Crystal record: MnFe2Ga3O9 (Cmcm)

The starting structure is that of InMnO3 (Cmc21), with the Mn on one of its sites replaced by Fe, and In replaced by Ga.

VASP relaxed the atoms and the lattice in PBE+U, with PBE PAW potentials (O, Mn_pv, Fe_pv, Ga_d), a 520 eV cutoff, Gaussian smearing of 0.05 eV, U = 3.9 eV on Mn d, U = 5.3 eV on Fe d and 5×5×2 k-points along the computed cell's own vectors. r2SCAN was run once at that geometry, with no U, from the same starting spins. The spins are collinear and spin–orbit coupling is left out, so no moment has an orbital part. An atom's moment is the part within a sphere round it, so the atoms' moments needn't add up to the cell's. In a test, such moments on V to Ni lay typically 0.2 to 0.4 μB from measured ordered moments. In a test, a search of spin orders like the one below ended with antiparallel spins for three in four known antiferromagnets, and with parallel ones for seven in eight ferromagnets.

Computing times, on virtual CPUs of a shared server
Method | k-points | Work | Runs | Total CPU time
PBE+U (VASP) | 5×5×2 | 1 cell of 30 atoms, relaxed | 6 | 6.5 h
r2SCAN (VASP) | 5×5×2 | 1 cell of 30 atoms, fixed geometry | 1 | 2.7 h
A total includes any relaxation, mostly from another method's geometry, and further runs for band edges, spin states, other properties or references, whose cells and meshes can differ.

The PBE+U formation energy is against the pure elements, each relaxed by the same method but with no U on Mn or Fe. It includes the fitted corrections of Wang et al. (2021) that the Materials Project uses: −0.687 eV for each O, −1.668 eV for each Mn and −2.256 eV for each Fe. In a test on known compounds, such values lay typically 0.05 eV per atom from measured enthalpies, and over 0.18 in one case of ten. It doesn't show whether the crystal is stable against other compounds.

Net spin moment of the 30-atom cell: PBE+U gives 0.00 μB, r2SCAN gives 0.00 μB
Formation energy: PBE+U gives −1.926 eV/atom
Volume: PBE+U gives 10.89 Å³ per atom

In PBE+U the state given has antiparallel spins that cancel, and a gap at the computed k-points. Its spins started with sizes of 5 μB on Mn and 5 μB on Fe. The crystal was first relaxed from a start with parallel spins, and two other patterns of signs were then tried at that geometry. The lower lay 212 meV per atom of Fe or Mn below the first state, so it was relaxed in its turn and is the one given. The first had parallel spins, with a net moment of 28.00 μB for this cell. An order that wasn't tried may lie lower. The relaxation kept the symmetry of the atoms and their starting spins. Any distortions of under 0.02 Å were then averaged out. The crystal started in the space group Cmc21 and ended in Cmcm. That change may belong to this one state at 0 K, and need not be seen in a sample.

The crystal is orthorhombic (Cmcm). Its 30-atom cell in JSON:
{"lattice_angstrom": [[4.8663, -2.7984, 0.0], [4.8663, 2.7984, 0.0], [0.0, 0.0, 11.9979]], "species": ["O", "O", "O", "O", "O", "O", "O", "O", "O", "O", "O", "O", "O", "O", "O", "O", "O", "O", "Mn", "Mn", "Fe", "Fe", "Fe", "Fe", "Ga", "Ga", "Ga", "Ga", "Ga", "Ga"], "fractional": [[0.4958, 0.5042, 0.5072], [0.5042, 0.4958, 0.0072], [0.8273, 0.8264, 0.5072], [0.1736, 0.1727, 0.5072], [0.1727, 0.1736, 0.0072], [0.8264, 0.8273, 0.0072], [0.8407, 0.1593, 0.3428], [0.1661, 0.508, 0.3336], [0.492, 0.8339, 0.3336], [0.1593, 0.8407, 0.8428], [0.8339, 0.492, 0.8336], [0.508, 0.1661, 0.8336], [0.1593, 0.8407, 0.1717], [0.8339, 0.492, 0.1809], [0.508, 0.1661, 0.1809], [0.8407, 0.1593, 0.6717], [0.1661, 0.508, 0.6809], [0.492, 0.8339, 0.6809], [0.1603, 0.8397, 0.0072], [0.8397, 0.1603, 0.5072], [0.1665, 0.5047, 0.5072], [0.4953, 0.8335, 0.5072], [0.8335, 0.4953, 0.0072], [0.5047, 0.1665, 0.0072], [0.5, 0.5, 0.2572], [0.5, 0.5, 0.7572], [0.8314, 0.8314, 0.2572], [0.1686, 0.1686, 0.2572], [0.1686, 0.1686, 0.7572], [0.8314, 0.8314, 0.7572]]}

Spin moments in μB, in the same order of atoms:
PBE+U: −0.03 0.03 −0.02 −0.02 0.02 0.02 0.05 0.05 −0.07 −0.05 0.07 −0.05 −0.05 0.07 −0.05 0.05 0.05 −0.07 3.78 −3.78 4.13 −4.20 4.20 −4.13 0.00 0.00 0.00 0.00 0.00 0.00
r2SCAN: −0.05 0.05 −0.05 −0.04 0.04 0.05 0.03 0.06 −0.08 −0.03 0.08 −0.06 −0.03 0.08 −0.06 0.03 0.06 −0.08 3.60 −3.60 3.84 −3.95 3.95 −3.84 0.00 0.00 0.00 0.00 0.00 0.00